Crystal record: Y3Cd4Al2 (C2/m)

Y3Cd4Al2 was built from Y3Zn4Al2 (C2/m) by replacing Zn by Cd.

How was it computed?
The geometry is from r2SCAN (our DFT code, 500 eV cutoff) under symmetry constraints. Values from the hybrid HSE06 (our DFT code), PBEsol (our DFT code) and the machine-learned potential PET-OMat-S follow a separate relaxation.

Computing times, on virtual CPUs of a shared AMD EPYC server
Method | k-points | One run
r2SCAN (our DFT code) | 8×8×4 | 1.8 min on 1 CPU
PBEsol (our DFT code) | 8×8×4 | 72 s on 1 CPU
MS0 (VASP) | 8×8×4 | not given
r2SCAN+SOC (our DFT code) | 8×8×4 | 66 s on 4 CPUs
HISS (our DFT code) | 8×8×4 | 85 s on 8 CPUs
HSE06 (our DFT code) | 8×8×4 | 85 s on 8 CPUs
PET-OMat-S | n/a | under 1 s on 1 CPU
One run is the wall time to compute the 9-atom cell from scratch, at fixed geometry with those k-points, plus any analysis of its bands, orbitals and charges, which differs between methods.

HSE06 tends to make a metal's bands too wide and its moments too large, so a GGA is often nearer to measurement. The density of states is a broadened average over interpolated bands, and can be 20% or more from the value at the Fermi level itself.

What does the calculation predict?
Formation energy (eV/atom): r2SCAN gives −0.434, HSE06 gives −0.435, PBEsol gives −0.408, PET-OMat-S gives −0.388
Volume per atom (Å³): r2SCAN gives 23.32, HSE06 gives 23.54, PBEsol gives 22.54, PET-OMat-S gives 23.65
Bulk modulus (GPa): PET-OMat-S gives 63
Density of states at E_F (states/eV per atom): r2SCAN gives 0.62, HSE06 gives 0.54, PBEsol gives 0.68
Highest phonon at Γ (cm⁻¹): PBEsol gives 272, PET-OMat-S gives 258

It has no band gap in r2SCAN, and the states at the Fermi level are mainly Y d. It has none in HISS or HSE06 either.

What is known of its stability?
At 0 K, PBEsol finds no imaginary vibration at the zone centre.

Where are the atoms?
The crystal is monoclinic (C2/m). Its primitive cell in extended XYZ format, in Å:
9
Lattice="5.4617 -2.3786 -0.1757 5.4617 2.3786 -0.1757 -3.6924 0 8.1974" pbc="T T T"
Al 1.596 0 5.796
Al 5.635 0 2.05
Cd -0.672 0 3.298
Cd 7.903 0 4.549
Cd -0.297 0 7.764
Cd 7.528 0 0.082
Y 0 0 0
Y 2.436 0 2.585
Y 4.795 0 5.261